Relaxed structures: ZrNb5

In ZrNb5, every Nb atom was replaced by Ti or Ta. Each began in the structure of ZrNb5, and the atoms and the lattice relaxed within its symmetry.

ZrNb5 (Cmmm), relaxed in PBEsol (our DFT code):
{"group": "Cmmm", "cell": {"a": 4.675, "b": 9.981, "c": 4.666}, "sites": [["Nb", "2c", 0, 0.5, 0.5], ["Nb", "4i", 0, 0.328, 0], ["Nb", "4j", 0, 0.1736, 0.5], ["Zr", "2a", 0, 0, 0]]}

ZrNb5 (Cmmm), relaxed in LDA (GPAW):
{"group": "Cmmm", "cell": {"a": 4.631, "b": 9.877, "c": 4.621}, "sites": [["Nb", "2c", 0, 0.5, 0.5], ["Nb", "4i", 0, 0.3284, 0], ["Nb", "4j", 0, 0.1734, 0.5], ["Zr", "2a", 0, 0, 0]]}

ZrTi5 (Cmmm), unstable to distortion according to a learned potential, relaxed in r2SCAN (our DFT code):
{"group": "Cmmm", "cell": {"a": 4.842, "b": 9.297, "c": 4.859}, "sites": [["Ti", "2c", 0, 0.5, 0.5], ["Ti", "4i", 0, 0.3267, 0], ["Ti", "4j", 0, 0.1889, 0.5], ["Zr", "2a", 0, 0, 0]]}

ZrTi5 (Cmmm), unstable to distortion according to a learned potential, relaxed in PBEsol (our DFT code):
{"group": "Cmmm", "cell": {"a": 4.811, "b": 9.024, "c": 4.833}, "sites": [["Ti", "2c", 0, 0.5, 0.5], ["Ti", "4i", 0, 0.3303, 0], ["Ti", "4j", 0, 0.1856, 0.5], ["Zr", "2a", 0, 0, 0]]}

ZrTa5 (Cmmm), relaxed in PBEsol (our DFT code):
{"group": "Cmmm", "cell": {"a": 4.684, "b": 9.992, "c": 4.685}, "sites": [["Ta", "2c", 0, 0.5, 0.5], ["Ta", "4i", 0, 0.3287, 0], ["Ta", "4j", 0, 0.1738, 0.5], ["Zr", "2a", 0, 0, 0]]}

ZrTa5 (Cmmm), relaxed in LDA (GPAW):
{"group": "Cmmm", "cell": {"a": 4.643, "b": 9.895, "c": 4.64}, "sites": [["Ta", "2c", 0, 0.5, 0.5], ["Ta", "4i", 0, 0.3289, 0], ["Ta", "4j", 0, 0.1736, 0.5], ["Zr", "2a", 0, 0, 0]]}
